Relaxed structures: YCo2B2

In YCo2B2, every B atom was replaced by Si or Ge. Each began in the structure of YCo2B2, and the atoms and the lattice relaxed within its symmetry.

YCo2B2 (I4/mmm), relaxed in PBEsol (VASP):
{"group": "I4/mmm", "cell": {"a": 3.511, "c": 9.263}, "sites": [["B", "4e", 0, 0, 0.3501], ["Co", "4d", 0, 0.5, 0.25], ["Y", "2a", 0, 0, 0]]}

YCo2Ge2 (I4/mmm), relaxed in LDA (GPAW):
{"group": "I4/mmm", "cell": {"a": 3.874, "c": 9.915}, "sites": [["Co", "4d", 0, 0.5, 0.25], ["Ge", "4e", 0, 0, 0.3722], ["Y", "2a", 0, 0, 0]]}
